Computed properties of Ta3Ge5As (C2)

This crystal was derived from TaGe2 (P6222) by replacing 16.7% of the Ge by As in an ordered pattern.

The geometry is from PBEsol (420 eV cutoff) under symmetry constraints. Values from the machine-learned potential PET-OMat-S and r2SCAN follow a separate relaxation.

Computing times, on virtual CPUs of a shared AMD EPYC server
Method | k-points | One run
PBEsol | 7×7×5 | 1.7 min on 1 CPU
r2SCAN | 7×7×5 | 66 s on 1 CPU
PET-OMat-S | n/a | under 1 s on 1 CPU
One run is the wall time to compute the 9-atom cell from scratch, at fixed geometry with those k-points, plus any analysis of its bands, orbitals and charges, which differs between methods.

The density of states is a broadened average over interpolated bands, and can be 20% or more from the value at the Fermi level itself.

The crystal is monoclinic (C2). Its primitive cell in POSCAR format:
Ta3Ge5As
1.0
4.9556 0 -0.0238
-2.4778 4.2972 0.0119
-0.0323 0 6.7151
As Ge Ta
1 5 3
Direct
0.1614 0.3228 0
0.8306 0.1653 0.338
0.6707 0.8338 0.6664
0.8363 0.6725 0
0.1631 0.8338 0.3336
0.3347 0.1653 0.662
0.5016 0.0032 0
0.499 0.5016 0.329
0.0026 0.5016 0.671

At 0 K, PBEsol finds no imaginary vibration at the zone centre. Its PBEsol energy of mixing from TaGe2 and TaAs2 in the P6222 structure is −5 meV/atom.

Property | PBEsol | PET-OMat-S | r2SCAN
Formation energy (eV/atom) | −0.302 | −0.210 | −0.180
Volume per atom (Å³) | 15.89 | 16.57 | 16.13
Bulk modulus (GPa) | 163 | 149 | 160
Density of states within 0.4 eV of E_F (states/eV per atom) | 0.34 | n/a | 0.32
Shear modulus (GPa) | 112 | 83 | 113
Debye temperature from elasticity (K) | 411 | 358 | 413

It has no band gap in PBEsol, and the states at the Fermi level are mainly Ta d and Ge p.